Tetragonal Ru3Ni2Al5 from first principles

This crystal was modelled from Ru3Ir2Al5 (P4/mmm; itself made from RuAl by substitution) by replacing Ir by Ni.

Method
The geometry is from PBEsol (Quantum ESPRESSO, 45 Ry cutoff) under symmetry constraints. Values from the machine-learned potential SevenNet-0 and r2SCAN (our DFT code) follow a separate relaxation.

Computing times, on virtual CPUs of a shared Intel Xeon (Granite Rapids) server
Method | k-points | One run
PBEsol (Quantum ESPRESSO) | 11×11×2 | 2.8 min on 8 CPUs
r2SCAN (our DFT code) | 11×11×2 | not given
SevenNet-0 | n/a | under 1 s on 1 CPU
One run is the wall time to compute the 10-atom cell from scratch, at fixed geometry with those k-points, plus any analysis of its bands, orbitals and charges, which differs between methods.

The density of states is a broadened average over interpolated bands, and can be 20% or more from the value at the Fermi level itself. The properties listed below are for a state with no moment on Ni.

Structure
The crystal is tetragonal (P4/mmm). Its primitive cell in JSON:
{"lattice_angstrom": [[2.9712, 0.0, 0.0], [0.0, 0.0, -2.9712], [0.0, 14.3409, 0.0]], "species": ["Al", "Al", "Al", "Al", "Al", "Ru", "Ru", "Ru", "Ni", "Ni"], "fractional": [[0.0, 0.0, 0.9007], [0.0, 0.0, 0.0993], [0.0, 0.0, 0.2972], [0.0, 0.0, 0.5], [0.0, 0.0, 0.7028], [0.5, 0.5, 0.0], [0.5, 0.5, 0.3946], [0.5, 0.5, 0.6054], [0.5, 0.5, 0.1976], [0.5, 0.5, 0.8024]]}

Properties
Property | PBEsol | SevenNet-0 | r2SCAN
Formation energy (eV/atom) | −0.666 | −0.747 | −0.737
Volume per atom (Å³) | 12.66 | 12.96 | 12.73
Bulk modulus (GPa) | n/a | 230 | n/a
Density of states at E_F (states/eV per atom) | 0.49 | n/a | 0.44

It has no band gap in PBEsol.

Stability
At 0 K, SevenNet-0 finds no imaginary vibration in a supercell of 40 atoms.